Relaxed structures: PdS

The amount of Sb in PdS was varied, by putting it in place of one Pd atom (site 2 of 3) in cells of 32 and 16 atoms. In each cell the atoms and the lattice relaxed.

PdS (P42/m), relaxed in BLYP (VASP):
{"group": "P4_2/m", "cell": {"a": 6.665, "c": 6.807}, "sites": [["Pd", "2c", 0, 0.5, 0], ["Pd", "2e", 0, 0, 0.25], ["Pd", "4j", 0.2572, 0.5323, 0.5], ["S", "8k", 0.192, 0.3086, 0.2273]]}

PdS (P42/m), relaxed in r2SCAN+SOC (our DFT code):
{"group": "P4_2/m", "cell": {"a": 6.474, "c": 6.637}, "sites": [["Pd", "2c", 0, 0.5, 0], ["Pd", "2e", 0, 0, 0.25], ["Pd", "4j", 0.2574, 0.5319, 0.5], ["S", "8k", 0.193, 0.3079, 0.2287]]}

Sb substituting for Pd (site 2 of 3) in PdS (P42/m), 6.25% Sb, relaxed in r2SCAN (our DFT code):
32
Lattice="6.5497 6.5828 0 6.5268 -6.5599 0 6.5382 0.0114 -6.653" pbc="T T T"
Pd 10.089 -1.709 -6.646
Pd 16.538 -1.692 -6.647
Pd 9.615 1.738 -6.647
Pd 16.064 1.754 -6.646
Sb 6.538 0.011 -5.591
S 11.859 -2.008 -5.116
S 14.293 2.053 -5.116
S 7.898 2.178 -5.101
S 11.728 4.427 -5.101
Pd 13.076 0.023 -4.975
S 10.92 -5.205 -4.842
S 8.683 -1.333 -4.842
S 15.09 -1.209 -4.831
S 11.063 1.254 -4.831
Pd 9.786 -6.533 -3.307
Pd 11.374 -3.488 -3.319
Pd 8.23 -3.049 -3.319
Pd 9.817 -0.005 -3.307
Pd 11.368 3.035 -3.294
Pd 8.258 3.57 -3.294
S 8.544 -1.243 -1.794
S 4.533 1.266 -1.794
S 11.024 1.272 -1.777
S 8.602 5.333 -1.777
Pd 6.538 0.011 -1.655
Pd 13.076 0.023 -1.628
S 7.811 -4.504 -1.539
S 5.305 -2.03 -1.534
S 11.792 -2.034 -1.539
S 7.771 2.053 -1.534
Pd 6.58 -3.246 0
Pd 6.496 3.268 0

Sb substituting for Pd (site 2 of 3) in PdS (P42/m), 6.25% Sb, relaxed in PBEsol (our DFT code):
32
Lattice="6.4721 6.51 0 6.451 -6.489 0 6.4615 0.0105 -6.6017" pbc="T T T"
Pd 12.967 -3.205 -6.6
Pd 9.951 -1.704 -6.595
Pd 16.324 -1.683 -6.598
Pd 9.522 1.724 -6.598
Pd 15.895 1.746 -6.595
Pd 12.88 3.247 -6.6
Sb 6.462 0.01 -5.561
S 11.714 -1.984 -5.081
S 14.132 2.025 -5.081
S 7.823 2.155 -5.067
S 11.572 4.376 -5.067
Pd 12.923 0.021 -4.937
S 10.794 -5.133 -4.796
S 8.58 -1.335 -4.796
S 14.909 -1.205 -4.786
S 10.937 1.247 -4.786
Pd 9.675 -6.461 -3.282
Pd 11.236 -3.431 -3.293
Pd 8.138 -3.038 -3.293
Pd 9.699 -0.008 -3.282
Pd 11.227 3.018 -3.265
Pd 8.169 3.512 -3.265
S 8.434 -1.241 -1.786
S 4.489 1.262 -1.786
S 10.898 1.264 -1.769
S 8.497 5.267 -1.769
Pd 6.462 0.01 -1.635
Pd 12.923 0.021 -1.626
S 7.728 -4.467 -1.521
S 5.237 -2.005 -1.516
S 11.646 -2.001 -1.521
S 7.686 2.026 -1.516

Sb substituting for Pd (site 2 of 3) in PdS (P42/m), 6.25% Sb, relaxed in BLYP (VASP):
32
Lattice="6.7742 6.7906 0 6.7563 -6.7728 0 6.7653 0.0089 -6.7968" pbc="T T T"
Pd 10.464 -1.778 -6.792
Pd 17.103 -1.761 -6.791
Pd 9.958 1.796 -6.791
Pd 16.597 1.813 -6.792
Sb 6.765 0.009 -5.651
S 12.29 -2.082 -5.242
S 14.771 2.117 -5.242
S 8.184 2.272 -5.229
S 12.121 4.536 -5.229
Pd 13.531 0.018 -5.088
S 11.269 -5.369 -4.95
S 9.018 -1.387 -4.95
S 15.614 -1.235 -4.925
S 11.447 1.271 -4.925
Pd 10.118 -6.736 -3.379
Pd 11.767 -3.603 -3.397
Pd 8.52 -3.152 -3.397
Pd 10.169 -0.019 -3.379
Pd 11.762 3.109 -3.369
Pd 8.543 3.699 -3.369
S 8.843 -1.278 -1.852
S 4.687 1.296 -1.852
S 11.395 1.301 -1.813
S 8.91 5.507 -1.813
Pd 6.765 0.009 -1.718
S 8.086 -4.643 -1.553
S 5.503 -2.108 -1.569
S 12.201 -2.113 -1.553
Pd 13.531 0.018 -1.605
S 8.027 2.125 -1.569
Pd 6.822 -3.345 -0.004
Pd 6.709 3.363 -0.004

Sb substituting for Pd (site 2 of 3) in PdS (P42/m), 6.25% Sb, relaxed in r2SCAN+SOC (our DFT code):
32
Lattice="6.5511 6.5837 0 6.5279 -6.5606 0 6.5395 0.0116 -6.6536" pbc="T T T"
Pd 10.092 -1.709 -6.647
Pd 16.541 -1.692 -6.648
Pd 9.617 1.738 -6.648
Pd 16.066 1.755 -6.647
Sb 6.539 0.011 -5.588
S 11.862 -2.008 -5.116
S 14.296 2.054 -5.116
S 7.9 2.179 -5.101
S 11.73 4.427 -5.101
Pd 13.079 0.023 -4.976
S 10.921 -5.205 -4.843
S 8.686 -1.333 -4.843
S 15.093 -1.208 -4.831
S 11.065 1.254 -4.831
Pd 9.788 -6.533 -3.308
Pd 11.375 -3.489 -3.32
Pd 8.232 -3.049 -3.32
Pd 9.819 -0.005 -3.308
Pd 11.37 3.035 -3.294
Pd 8.26 3.572 -3.294
S 8.545 -1.243 -1.794
S 4.534 1.266 -1.794
S 11.026 1.272 -1.777
S 8.604 5.334 -1.777
Pd 6.539 0.011 -1.656
Pd 13.079 0.023 -1.626
S 7.812 -4.504 -1.539
S 5.307 -2.031 -1.535
S 11.794 -2.034 -1.539
S 7.772 2.053 -1.535
Pd 6.582 -3.246 0
Pd 6.497 3.268 0

Sb substituting for Pd (site 2 of 3) in PdS (P42/m), 6.25% Sb, relaxed in HSE06 (our DFT code):
32
Lattice="6.5275 6.5535 0 6.5084 -6.5344 0 6.5179 0.0095 -6.6324" pbc="T T T"
Pd 13.07 -3.225 -6.629
Pd 10.069 -1.692 -6.625
Pd 16.5 -1.676 -6.63
Pd 9.571 1.713 -6.63
Pd 16.003 1.729 -6.625
Pd 13.002 3.263 -6.629
Sb 6.518 0.009 -5.542
S 11.821 -2 -5.102
S 14.251 2.038 -5.102
S 7.872 2.169 -5.092
S 11.692 4.403 -5.092
Pd 13.036 0.019 -4.953
S 10.896 -5.184 -4.817
S 8.649 -1.332 -4.817
S 15.046 -1.206 -4.812
S 11.026 1.244 -4.812
Pd 9.759 -6.508 -3.302
Pd 11.351 -3.478 -3.305
Pd 8.193 -3.037 -3.305
Pd 9.785 -0.008 -3.302
Pd 11.339 3.004 -3.288
Pd 8.225 3.568 -3.288
S 8.522 -1.241 -1.796
S 4.514 1.26 -1.796
S 10.992 1.258 -1.778
S 8.572 5.315 -1.778
Pd 6.518 0.009 -1.669
Pd 13.036 0.019 -1.636
S 7.774 -4.494 -1.52
S 5.29 -2.025 -1.531
S 11.77 -2.022 -1.52
S 7.746 2.043 -1.531

Sb substituting for Pd (site 2 of 3) in PdS (P42/m), 12.5% Sb, relaxed in r2SCAN (our DFT code):
16
Lattice="6.6798 -0.007 0 -0.007 6.6379 0 0 0 6.6413" pbc="T T T"
S 1.329 2.192 1.505
S 5.321 4.445 1.505
S 4.455 1.334 1.765
S 2.195 5.303 1.765
Sb 6.668 -0.004 2.175
Pd 3.328 0 3.318
Pd 4.878 3.046 3.318
Pd 1.772 3.591 3.318
Pd 6.668 -0.004 4.912
S 4.557 1.259 4.856
S 2.092 5.379 4.856
S 1.248 2.089 5.09
S 5.401 4.549 5.09
Pd 3.051 1.754 6.606
Pd 6.665 3.315 6.615
Pd 3.598 4.884 6.606

Sb substituting for Pd (site 2 of 3) in PdS (P42/m), 12.5% Sb, relaxed in PBEsol (our DFT code):
16
Lattice="6.6033 -0.0067 0 -0.0067 6.5533 0 0 0 6.5967" pbc="T T T"
S 1.328 2.164 1.485
S 5.246 4.389 1.485
S 4.401 1.334 1.757
S 2.172 5.219 1.757
Sb 6.592 -0.003 2.179
Pd 3.29 0 3.291
Pd 4.812 3.029 3.297
Pd 1.762 3.524 3.297
S 4.514 1.25 4.816
S 2.059 5.304 4.816
Pd 6.592 -0.003 4.885
S 1.239 2.053 5.062
S 5.334 4.5 5.062
Pd 3.035 1.739 6.557
Pd 6.588 3.273 6.572
Pd 3.538 4.815 6.557

Sb substituting for Pd (site 2 of 3) in PdS (P42/m), 12.5% Sb, relaxed in BLYP (VASP):
16
Lattice="6.9056 -0.0014 0 -0.0014 6.8909 0 0 0 6.7759" pbc="T T T"
S 1.369 2.299 1.535
S 5.511 4.598 1.535
S 4.584 1.387 1.823
S 2.296 5.51 1.823
Sb 6.894 0.002 2.202
Pd 3.441 0.003 3.392
Pd 5.028 3.159 3.387
Pd 1.852 3.738 3.387
S 4.694 1.313 4.943
S 2.186 5.583 4.943
Pd 6.894 0.002 4.971
S 1.293 2.186 5.199
S 5.587 4.711 5.199
Pd 3.146 1.829 6.747
Pd 6.893 3.448 6.748
Pd 3.734 5.068 6.747

Sb substituting for Pd (site 2 of 3) in PdS (P42/m), 12.5% Sb, relaxed in r2SCAN+SOC (our DFT code):
16
Lattice="6.683 -0.0064 0 -0.0064 6.6404 0 0 0 6.6382" pbc="T T T"
S 1.329 2.195 1.504
S 5.324 4.446 1.504
S 4.455 1.336 1.766
S 2.198 5.305 1.766
Sb 6.671 -0.003 2.166
Pd 3.33 0 3.318
Pd 4.88 3.048 3.317
Pd 1.773 3.593 3.317
Pd 6.671 -0.003 4.909
S 4.56 1.26 4.855
S 2.093 5.381 4.855
S 1.249 2.089 5.087
S 5.404 4.552 5.087
Pd 3.052 1.757 6.604
Pd 6.668 3.317 6.612
Pd 3.601 4.884 6.604

Sb substituting for Pd (site 2 of 3) in PdS (P42/m), 12.5% Sb, relaxed in HSE06 (VASP):
16
Lattice="6.6455 -0.0093 0 -0.0093 6.6051 0 0 0 6.6199" pbc="T T T"
S 1.321 2.172 1.493
S 5.292 4.431 1.493
S 4.44 1.326 1.759
S 2.173 5.277 1.759
Sb 6.634 -0.006 2.169
Pd 3.311 -0.001 3.299
Pd 4.872 3.016 3.305
Pd 1.741 3.587 3.305
S 4.54 1.24 4.833
S 2.073 5.362 4.833
Pd 6.634 -0.006 4.925
S 1.234 2.078 5.079
S 5.379 4.525 5.079
Pd 3.027 1.733 6.584
Pd 6.629 3.297 6.6
Pd 3.586 4.87 6.584
